Relaxed structures: InSe

A uniaxial stress strained InSe along [11-20]. Positive strain is tensile. The atoms and the rest of the lattice relaxed, so that the only stress is the imposed one.

InSe (R3m), -0.8% uniaxial strain along [11-20], relaxed in r2SCAN+D3(BJ) (VASP):
{"group": "Cm", "cell": {"a": 6.984, "b": 3.991, "c": 8.764, "beta": 105.27}, "sites": [["In", "2a", 0.3908, 0.5, 0.6725], ["In", "2a", 0.4995, 0.5, 0.0021], ["Se", "2a", 0.009, 0.5, 0.5222], ["Se", "2a", 0.2171, 0.5, 0.1523]]}

InSe (R3m), -0.8% uniaxial strain along [11-20], relaxed in rev-vdW-DF2 (Quantum ESPRESSO):
{"group": "Cm", "cell": {"a": 7.041, "b": 4.024, "c": 8.724, "beta": 105.43}, "sites": [["In", "2a", 0.0001, 0, 0.0039], ["In", "2a", 0.3902, 0.5, 0.6708], ["Se", "2a", 0.0076, 0.5, 0.5172], ["Se", "2a", 0.2185, 0.5, 0.1572]]}

InSe (R3m), -0.8% uniaxial strain along [11-20], relaxed in LDA (SIESTA):
{"group": "Cm", "cell": {"a": 6.951, "b": 3.972, "c": 8.468, "beta": 105.72}, "sites": [["In", "2a", 0.0008, 0, 0.0059], ["In", "2a", 0.3895, 0.5, 0.6689], ["Se", "2a", 0.0052, 0.5, 0.5106], ["Se", "2a", 0.2209, 0.5, 0.1639]]}

InSe (R3m), -1.6% uniaxial strain along [11-20], relaxed in r2SCAN+D3(BJ) (VASP):
{"group": "Cm", "cell": {"a": 7.001, "b": 3.959, "c": 8.775, "beta": 105.1}, "sites": [["In", "2a", 0.3908, 0.5, 0.6729], ["In", "2a", 0.4982, 0.5, 0.0017], ["Se", "2a", 0.0108, 0.5, 0.5222], ["Se", "2a", 0.2166, 0.5, 0.1524]]}

InSe (R3m), -1.6% uniaxial strain along [11-20], relaxed in rev-vdW-DF2 (Quantum ESPRESSO):
{"group": "Cm", "cell": {"a": 7.057, "b": 3.992, "c": 8.736, "beta": 105.26}, "sites": [["In", "2a", 0.3903, 0.5, 0.6712], ["In", "2a", 0.4987, 0.5, 0.0035], ["Se", "2a", 0.0094, 0.5, 0.5172], ["Se", "2a", 0.218, 0.5, 0.1573]]}

InSe (R3m), -1.6% uniaxial strain along [11-20], relaxed in LDA (SIESTA):
{"group": "Cm", "cell": {"a": 6.968, "b": 3.94, "c": 8.481, "beta": 105.56}, "sites": [["In", "2a", 0.3894, 0.5, 0.6693], ["In", "2a", 0.4994, 0.5, 0.0054], ["Se", "2a", 0.007, 0.5, 0.5106], ["Se", "2a", 0.2205, 0.5, 0.1639]]}

InSe (R3m), -2.4% uniaxial strain along [11-20], relaxed in r2SCAN+D3(BJ) (VASP):
{"group": "Cm", "cell": {"a": 7.017, "b": 3.927, "c": 8.783, "beta": 104.94}, "sites": [["In", "2a", 0.3908, 0.5, 0.6732], ["In", "2a", 0.4969, 0.5, 0.0014], ["Se", "2a", 0.0125, 0.5, 0.522], ["Se", "2a", 0.2162, 0.5, 0.1526]]}

InSe (R3m), -2.4% uniaxial strain along [11-20], relaxed in rev-vdW-DF2 (Quantum ESPRESSO):
{"group": "Cm", "cell": {"a": 7.072, "b": 3.959, "c": 8.747, "beta": 105.11}, "sites": [["In", "2a", 0.3904, 0.5, 0.6716], ["In", "2a", 0.4974, 0.5, 0.0032], ["Se", "2a", 0.0111, 0.5, 0.5171], ["Se", "2a", 0.2175, 0.5, 0.1573]]}

InSe (R3m), -2.4% uniaxial strain along [11-20], relaxed in LDA (SIESTA):
{"group": "Cm", "cell": {"a": 6.983, "b": 3.908, "c": 8.493, "beta": 105.41}, "sites": [["In", "2a", 0.3894, 0.5, 0.6697], ["In", "2a", 0.4981, 0.5, 0.005], ["Se", "2a", 0.0087, 0.5, 0.5106], ["Se", "2a", 0.2202, 0.5, 0.1639]]}

InSe (R3m), -2.4% uniaxial strain along [11-20], other dimensions held, relaxed in r2SCAN+D3(BJ) (VASP):
{"group": "Cm", "cell": {"a": 6.969, "b": 3.927, "c": 8.75, "beta": 105.39}, "sites": [["In", "2a", 0.3901, 0.5, 0.6726], ["In", "2a", 0.4984, 0.5, 0.0021], ["Se", "2a", 0.009, 0.5, 0.5198], ["Se", "2a", 0.2189, 0.5, 0.1547]]}

InSe (R3m), -2.4% uniaxial strain along [11-20], other dimensions held, relaxed in rev-vdW-DF2 (Quantum ESPRESSO):
{"group": "Cm", "cell": {"a": 7.026, "b": 3.959, "c": 8.711, "beta": 105.6}, "sites": [["In", "2a", 0.3898, 0.5, 0.6709], ["In", "2a", 0.4988, 0.5, 0.0039], ["Se", "2a", 0.0075, 0.5, 0.5149], ["Se", "2a", 0.2203, 0.5, 0.1596]]}

InSe (R3m), -2.4% uniaxial strain along [11-20], other dimensions held, relaxed in LDA (SIESTA):
{"group": "Cm", "cell": {"a": 6.935, "b": 3.908, "c": 8.454, "beta": 105.87}, "sites": [["In", "2a", 0.3892, 0.5, 0.669], ["In", "2a", 0.4992, 0.5, 0.0058], ["Se", "2a", 0.0056, 0.5, 0.5082], ["Se", "2a", 0.2224, 0.5, 0.1662]]}
